Relaxed structures: IrCo2GeSi2

In IrCo2GeSi2, every Ir atom was replaced by Ru or Pt. Each began in the structure of IrCo2GeSi2, and the atoms and the lattice relaxed within its symmetry.

IrCo2GeSi2 (Amm2), spin-polarized, unstable to distortion according to a learned potential, relaxed in r2SCAN (doubtful):
{"group": "Amm2", "cell": {"a": 2.9, "b": 4.12, "c": 12.227}, "sites": [["Co", "2a", 0, 0, 0.0051], ["Co", "2a", 0, 0, 0.3323], ["Ge", "2b", 0.5, 0, 0.844], ["Ir", "2a", 0, 0, 0.6592], ["Si", "2b", 0.5, 0, 0.1658], ["Si", "2b", 0.5, 0, 0.4936]]}

IrCo2GeSi2 (Amm2), spin-polarized, unstable to distortion according to a learned potential, relaxed in HSE06 (doubtful):
{"group": "Amm2", "cell": {"a": 2.906, "b": 4.169, "c": 12.078}, "sites": [["Co", "2a", 0, 0, 0.0053], ["Co", "2a", 0, 0, 0.3321], ["Ge", "2b", 0.5, 0, 0.8439], ["Ir", "2a", 0, 0, 0.6593], ["Si", "2b", 0.5, 0, 0.1659], ["Si", "2b", 0.5, 0, 0.4935]]}

RuCo2GeSi2 (Amm2), spin-polarized, relaxed in r2SCAN:
{"group": "Amm2", "cell": {"a": 2.87, "b": 4.052, "c": 12.147}, "sites": [["Co", "2a", 0, 0, 0.0032], ["Co", "2a", 0, 0, 0.3341], ["Ge", "2b", 0.5, 0, 0.8405], ["Ru", "2a", 0, 0, 0.662], ["Si", "2b", 0.5, 0, 0.1643], ["Si", "2b", 0.5, 0, 0.496]]}

RuCo2GeSi2 (Amm2), spin-polarized, relaxed in HSE06 (doubtful):
{"group": "Amm2", "cell": {"a": 2.868, "b": 4.076, "c": 12.057}, "sites": [["Co", "2a", 0, 0, 0.003], ["Co", "2a", 0, 0, 0.3341], ["Ge", "2b", 0.5, 0, 0.8403], ["Ru", "2a", 0, 0, 0.662], ["Si", "2b", 0.5, 0, 0.1645], ["Si", "2b", 0.5, 0, 0.4962]]}

PtCo2GeSi2 (Amm2), unstable to distortion according to a learned potential, relaxed in r2SCAN:
{"group": "Amm2", "cell": {"a": 2.6, "b": 3.553, "c": 17.917}, "sites": [["Co", "2a", 0, 0, 0.309], ["Co", "2a", 0, 0, 0.9743], ["Ge", "2b", 0.5, 0, 0.8614], ["Pt", "2a", 0, 0, 0.6361], ["Si", "2b", 0.5, 0, 0.2045], ["Si", "2b", 0.5, 0, 0.5148]]}

PtCo2GeSi2 (Amm2), unstable to distortion according to a learned potential, relaxed in HSE06:
{"group": "Amm2", "cell": {"a": 2.62, "b": 3.591, "c": 17.126}, "sites": [["Co", "2a", 0, 0, 0.3139], ["Co", "2a", 0, 0, 0.9757], ["Ge", "2b", 0.5, 0, 0.8598], ["Pt", "2a", 0, 0, 0.6353], ["Si", "2b", 0.5, 0, 0.2059], ["Si", "2b", 0.5, 0, 0.5094]]}
